Relaxed structures: MnS2

Sheets with different numbers of (0001) layers were taken from layered MnS2, stacked as in the bulk. Each sheet stands free in vacuum, and its atoms and in-plane lattice relaxed.

MnS2 (P-3m1), spin-polarized, relaxed in rVV10 (VASP):
{"group": "P-3m1", "cell": {"a": 3.384, "c": 5.457}, "sites": [["Mn", "1a", 0, 0, 0], ["S", "2d", "1/3", "2/3", 0.241]]}

A sheet of MnS2 (P-3m1), 1 layer, spin-polarized, relaxed in rVV10 (VASP):
3
Lattice="3.3498 0 0 -1.6749 2.901 0 0 0 15.6282" pbc="T T F"
S 0 1.934 6.476
Mn 0 0 7.814
S 1.675 0.967 9.153

A sheet of MnS2 (P-3m1), 1 layer, spin-polarized, relaxed in LDA (our DFT code):
3
Lattice="3.1334 0 0 -1.5667 2.7136 0 0 0 15.6282" pbc="T T F"
S 0 1.809 6.447
Mn 0 0 7.814
S 1.567 0.905 9.181

A sheet of MnS2 (P-3m1), 1 layer, spin-polarized, relaxed in r2SCAN+rVV10 (our DFT code):
3
Lattice="3.3488 0 0 -1.6744 2.9002 0 0 0 15.6282" pbc="T T F"
S 0 1.933 6.503
Mn 0 0 7.814
S 1.674 0.967 9.125

A sheet of MnS2 (P-3m1), 2 layers, spin-polarized, relaxed in rVV10 (VASP):
6
Lattice="3.3606 0 0 -1.6803 2.9103 0 0 0 21.0927" pbc="T T F"
S 0 1.94 6.407
Mn 0 0 7.744
S 1.68 0.97 9.071
S 0 1.94 12.021
Mn 0 0 13.349
S 1.68 0.97 14.686

A sheet of MnS2 (P-3m1), 2 layers, spin-polarized, relaxed in LDA (our DFT code):
6
Lattice="3.1577 0 0 -1.5788 2.7346 0 0 0 21.0927" pbc="T T F"
S 0 1.823 6.575
Mn 0 0 7.947
S 1.579 0.912 9.271
S 0 1.823 11.821
Mn 0 0 13.146
S 1.579 0.912 14.518

A sheet of MnS2 (P-3m1), 2 layers, spin-polarized, relaxed in r2SCAN+rVV10 (our DFT code):
6
Lattice="3.3529 0 0 -1.6765 2.9037 0 0 0 21.0927" pbc="T T F"
S 0 1.936 6.405
Mn 0 0 7.716
S 1.676 0.968 9.023
S 0 1.936 12.069
Mn 0 0 13.376
S 1.676 0.968 14.687

A sheet of MnS2 (P-3m1), 3 layers, spin-polarized, relaxed in rVV10 (VASP):
9
Lattice="3.369 0 0 -1.6845 2.9176 0 0 0 26.5572" pbc="T T F"
S 0 1.945 6.399
Mn 0 0 7.733
S 1.685 0.973 9.054
S 0 1.945 11.954
Mn 0 0 13.279
S 1.685 0.973 14.603
S 0 1.945 17.503
Mn 0 0 18.825
S 1.685 0.973 20.159

A sheet of MnS2 (P-3m1), 3 layers, spin-polarized, relaxed in LDA (our DFT code):
9
Lattice="3.1684 0 0 -1.5842 2.7439 0 0 0 26.5572" pbc="T T F"
S 0 1.829 6.756
Mn 0 0 8.122
S 1.584 0.915 9.44
S 0 1.829 11.946
Mn 0 0 13.279
S 1.584 0.915 14.612
S 0 1.829 17.118
Mn 0 0 18.435
S 1.584 0.915 19.802

A sheet of MnS2 (P-3m1), 3 layers, spin-polarized, relaxed in r2SCAN+rVV10 (our DFT code):
9
Lattice="3.3546 0 0 -1.6773 2.9051 0 0 0 26.5572" pbc="T T F"
S 0 1.937 6.32
Mn 0 0 7.63
S 1.677 0.968 8.936
S 0 1.937 11.971
Mn 0 0 13.279
S 1.677 0.968 14.586
S 0 1.937 17.621
Mn 0 0 18.927
S 1.677 0.968 20.238
